Relaxed structures: Pb2BiTaO6

In Pb2BiTaO6, every Pb atom was replaced by Sr or Sn. Each began in the structure of Pb2BiTaO6, and the atoms and the lattice relaxed within its symmetry.

Sn2BiTaO6 (Pmm2), held on the lattice of Pb2BiTaO6, relaxed in rev-vdW-DF2 (VASP):
{"group": "Pmm2", "cell": {"a": 3.942, "b": 7.974, "c": 5.395}, "sites": [["Bi", "1d", 0.5, 0.5, 0.3563], ["O", "1a", 0, 0, 0.5079], ["O", "1b", 0, 0.5, 0.5647], ["O", "1c", 0.5, 0, 0.0895], ["O", "1d", 0.5, 0.5, 0.9421], ["O", "2h", 0.5, 0.2331, 0.5509], ["Sn", "2g", 0, 0.2799, 0.8178], ["Ta", "1c", 0.5, 0, 0.4216]]}
